Computed properties of TaVMo (Imma)

This crystal was built from TaV2 (Fd-3m) by replacing 50% of the V by Mo in an ordered pattern.

Structure relaxed by r2SCAN in our DFT code. Also run on that structure: the hybrid HSE06 (our DFT code). Relaxed separately: PBEsol (our DFT code) and the machine-learned potential PET-OMAD-S.

Computing times, on virtual CPUs of a shared AMD EPYC server
Method | k-points | One run
r2SCAN (our DFT code) | 10×10×10 | 1.7 min on 1 CPU
r2SCAN (GPAW) | 10×10×10 | not given
PBEsol (our DFT code) | 10×10×10 | 57 s on 1 CPU
OFR2 (VASP) | 10×10×10 | not given
r2SCAN+SOC (our DFT code) | 10×10×10 | 3.2 min on 2 CPUs
HSE06 (our DFT code) | 8×8×8 | 70 s on 6 CPUs
PET-OMAD-S | n/a | under 1 s on 1 CPU
One run is the wall time to compute the 6-atom cell from scratch, at fixed geometry with those k-points, plus any analysis of its bands, orbitals and charges, which differs between methods.

HSE06 tends to make a metal's bands too wide and its moments too large, so a GGA is often nearer to measurement. The density of states is a broadened average over interpolated bands, and can be 20% or more from the value at the Fermi level itself.

data_TaVMo
_symmetry_space_group_name_H-M 'Imma'
_symmetry_Int_Tables_number 74
_cell_length_a 5.133
_cell_length_b 5.142
_cell_length_c 7.236
_cell_angle_alpha 90
_cell_angle_beta 90
_cell_angle_gamma 90
loop_
_atom_site_label
_atom_site_fract_x
_atom_site_fract_y
_atom_site_fract_z
V1 0 0 0
Mo1 0.25 0.25 0.75
Ta1 0 0.25 0.3746

At 0 K, PBEsol finds no imaginary vibration at the zone centre. Its r2SCAN energy of mixing from TaV2 and TaMo2 in the Fd-3m structure is −111 meV/atom.

Property | r2SCAN | HSE06 | PBEsol | PET-OMAD-S
Formation energy (eV/atom) | −0.150 | n/a | −0.126 | −0.104
Volume per atom (Å³) | 15.92 | n/a | 15.62 | 15.59
Bulk modulus (GPa) | n/a | n/a | 234 | 209
Density of states within 0.4 eV of E_F (states/eV per atom) | 0.50 | 0.37 | 0.57 | n/a
Shear modulus (GPa) | n/a | n/a | 87 | 64
Debye temperature from elasticity (K) | n/a | n/a | 365 | 315

It has no band gap in r2SCAN, and the states at the Fermi level are mainly V d and Mo d. It has none in HSE06 either.